Relaxed structures: TaNbP2

In TaNbP2, one P atom in 12 (site 3 of 4) was replaced by S or As. All runs used one cell of 24 atoms, in which the atoms and the lattice relaxed.

TaNbP2 (P1), relaxed in r2SCAN (VASP):
24
Lattice="1.8671 3.3258 -6.3986 5.955 -4.9891 0.0016 -5.9544 -4.9883 -0.0014" pbc="T T T"
Nb -1.344 -3.325 -5.601
Nb 4.611 -1.663 -5.6
Nb -1.344 0.001 -5.602
Ta 1.4 -4.989 -4.796
Ta 1.4 -1.663 -4.796
Ta 1.399 1.663 -4.796
P 3.231 -3.326 -4.262
P -2.724 -1.663 -4.263
P 3.231 0 -4.262
P 0.022 -6.652 -3.467
P 0.022 -3.326 -3.467
P 0.022 0 -3.467
Ta 3.684 -4.989 -2.395
Ta -2.271 -3.325 -2.396
Ta 3.684 -1.663 -2.395
Nb 0.472 -8.315 -1.602
Nb 0.472 -4.989 -1.602
Nb 0.472 -1.663 -1.602
P 2.308 -6.652 -1.066
P -3.647 -4.988 -1.068
P 2.308 -3.326 -1.066
P -0.908 -6.652 -0.263
P 5.047 -4.989 -0.261
P -0.908 -3.326 -0.263

TaNbP2 (P1), relaxed in PBEsol (VASP):
24
Lattice="1.858 3.3078 -6.3684 5.8915 -4.9623 -0.0087 -5.8906 -4.9612 0.0089" pbc="T T T"
Nb -1.32 -3.307 -5.57
Nb 4.571 -1.654 -5.579
Nb -1.32 0.001 -5.57
Ta 1.391 -4.962 -4.775
Ta 1.391 -1.654 -4.775
Ta 1.391 1.654 -4.775
P 3.21 -3.308 -4.247
P -2.681 -1.653 -4.238
P 3.21 0 -4.247
P 0.031 -6.616 -3.447
P 0.03 -3.308 -3.447
P 0.03 0 -3.447
Ta 3.645 -4.962 -2.39
Ta -2.246 -3.307 -2.381
Ta 3.644 -1.654 -2.39
Nb 0.466 -8.27 -1.595
Nb 0.466 -4.962 -1.595
Nb 0.466 -1.654 -1.595
P 2.284 -6.616 -1.061
P -3.607 -4.961 -1.052
P 2.284 -3.308 -1.061
P -0.895 -6.616 -0.261
P 4.996 -4.963 -0.27
P -0.895 -3.308 -0.261

S substituting for P (site 3 of 4) in TaNbP2 (P1), 1 in 12, relaxed in r2SCAN (VASP):
24
Lattice="1.8636 3.3326 -6.3861 5.9373 -4.999 -0.0002 -5.9369 -4.9984 0.0006" pbc="T T T"
Nb -1.336 -3.334 -5.589
Nb 4.599 -1.666 -5.59
Nb -1.337 0.003 -5.59
Ta 1.395 -4.999 -4.789
Ta 1.396 -1.669 -4.789
Ta 1.399 1.669 -4.791
P 3.219 -3.332 -4.257
P -2.718 -1.666 -4.257
P 3.226 0 -4.256
P 0.024 -6.662 -3.459
P 0.023 -3.337 -3.459
S 0.027 0.001 -3.461
Ta 3.669 -5 -2.39
Ta -2.268 -3.334 -2.39
Ta 3.672 -1.663 -2.392
Nb 0.474 -8.331 -1.596
Nb 0.471 -5 -1.594
Nb 0.471 -1.666 -1.596
P 2.299 -6.666 -1.063
P -3.633 -4.996 -1.054
P 2.301 -3.333 -1.067
P -0.904 -6.666 -0.262
P 5.031 -4.999 -0.263
P -0.903 -3.332 -0.262

S substituting for P (site 3 of 4) in TaNbP2 (P1), 1 in 12, relaxed in PBEsol (VASP):
24
Lattice="1.8529 3.3148 -6.3508 5.875 -4.9724 -0.0085 -5.8744 -4.9716 0.0089" pbc="T T T"
Nb -1.315 -3.316 -5.554
Nb 4.557 -1.658 -5.564
Nb -1.314 0.003 -5.548
Ta 1.386 -4.973 -4.764
Ta 1.382 -1.656 -4.76
Ta 1.385 1.656 -4.761
P 3.195 -3.312 -4.238
P -2.679 -1.659 -4.23
P 3.205 0 -4.238
P 0.031 -6.624 -3.436
P 0.03 -3.322 -3.436
S 0.034 0.002 -3.438
Ta 3.635 -4.973 -2.387
Ta -2.244 -3.316 -2.374
Ta 3.632 -1.654 -2.384
Nb 0.467 -8.29 -1.591
Nb 0.466 -4.973 -1.586
Nb 0.465 -1.653 -1.593
P 2.276 -6.631 -1.057
P 2.278 -3.315 -1.061
P -3.592 -4.969 -1.037
P -0.891 -6.63 -0.26
P 4.981 -4.974 -0.268
P -0.89 -3.313 -0.262

As substituting for P (site 3 of 4) in TaNbP2 (P1), 1 in 12, relaxed in r2SCAN (VASP):
24
Lattice="1.8743 3.3332 -6.4232 5.9699 -5.0005 -0.001 -5.9691 -4.9995 0.0011" pbc="T T T"
Nb -1.362 -0.001 -5.655
Nb -1.343 -3.329 -5.618
Nb 4.63 -1.668 -5.619
Ta 1.404 -4.999 -4.815
Ta 1.429 -1.694 -4.838
Ta 1.429 1.692 -4.841
P 3.246 -3.34 -4.279
P -2.725 -1.659 -4.277
P 3.242 -0.001 -4.282
P 0.031 -6.67 -3.478
P 0.03 -3.33 -3.477
As 0.026 -0.001 -3.479
Ta 3.657 -4.998 -2.387
Ta -2.275 -3.332 -2.407
Ta 3.694 -1.67 -2.407
Nb 0.477 -8.309 -1.581
Nb 0.47 -5 -1.608
Nb 0.475 -1.692 -1.576
P 2.312 -6.663 -1.07
P -3.66 -5.004 -1.079
P 2.313 -3.333 -1.058
P -0.917 -6.667 -0.266
P 5.056 -4.992 -0.27
P -0.918 -3.342 -0.26

As substituting for P (site 3 of 4) in TaNbP2 (P1), 1 in 12, relaxed in PBEsol (VASP):
24
Lattice="1.8653 3.315 -6.3937 5.9057 -4.9735 -0.0115 -5.9044 -4.972 0.0116" pbc="T T T"
Nb -1.319 -3.31 -5.587
Nb 4.589 -1.66 -5.598
Nb -1.338 -0.001 -5.624
Ta 1.395 -4.971 -4.794
Ta 1.421 -1.685 -4.817
Ta 1.42 1.682 -4.821
P 3.226 -3.323 -4.265
P -2.681 -1.648 -4.252
P 3.221 -0.001 -4.268
P 0.04 -6.634 -3.458
P 0.039 -3.311 -3.457
As 0.036 -0.002 -3.459
Ta 3.618 -4.97 -2.382
Ta -2.251 -3.313 -2.391
Ta 3.654 -1.661 -2.403
Nb 0.471 -8.263 -1.574
Nb 0.464 -4.973 -1.601
Nb 0.468 -1.683 -1.568
P 2.288 -6.626 -1.065
P -3.62 -4.977 -1.064
P 2.288 -3.314 -1.052
P -0.905 -6.631 -0.264
P 5.005 -4.964 -0.28
P -0.906 -3.325 -0.258
